CoNi2Cu (P-6m2)

CoNi2Cu was built from CoAg2Cu (P-6m2; itself made from Ag by substitution) by replacing Ag by Ni.

Structure relaxed by PBE in the program VASP. Also run on that structure: r2SCAN (VASP). Relaxed separately: the machine-learned potential PET-OMat-S.

Computing times, on virtual CPUs of a shared server
Method | k-points | One run
PBE (VASP) | 16×16×4 | 2.8 min on 1 CPU
r2SCAN (VASP) | 16×16×4 | 6.2 min on 2 CPUs
PET-OMat-S | n/a | under 1 s on 1 CPU
One run is the wall time to compute the 4-atom cell from scratch, at fixed geometry with those k-points, plus any analysis of its bands, orbitals and charges, which differs between methods.

The density of states is a broadened average over interpolated bands, and can be 20% or more from the value at the Fermi level itself. The Fermi velocity is from interpolated bands, which at times puts it 10 to 20% too low. Bulk CoNi2Cu was computed with parallel spins. At its relaxed geometry under PBE, the lower of two antiparallel starts ends within 15 meV per magnetic atom, so the true order is left open.

The crystal is hexagonal (P-6m2). Its primitive cell in POSCAR format:
CoNi2Cu
1.0
1.2526 -2.1695 0
1.2526 2.1695 0
0 0 8.2077
Co Cu Ni
1 1 2
Direct
0 0 0
0.3333 0.6667 0.5
0.6667 0.3333 0.7569
0.6667 0.3333 0.2431

Formation energy (eV/atom): PBE gives 0.018, PET-OMat-S gives 0.016
Spin moment per atom (μB): PBE gives 0.72, r2SCAN gives 0.81
Volume per atom (Å³): PBE gives 11.15, PET-OMat-S gives 11.03
Bulk modulus (GPa): PET-OMat-S gives 181
Density of states at E_F (states/eV per atom): PBE gives 1.21, r2SCAN gives 0.99
Mean Fermi velocity (10⁵ m/s): PBE gives 2.8, r2SCAN gives 3.5

It has no band gap in PBE, and the states at the Fermi level are mainly Ni d and Co d.

At 0 K, PET-OMat-S finds no imaginary vibration in a supercell of 64 atoms.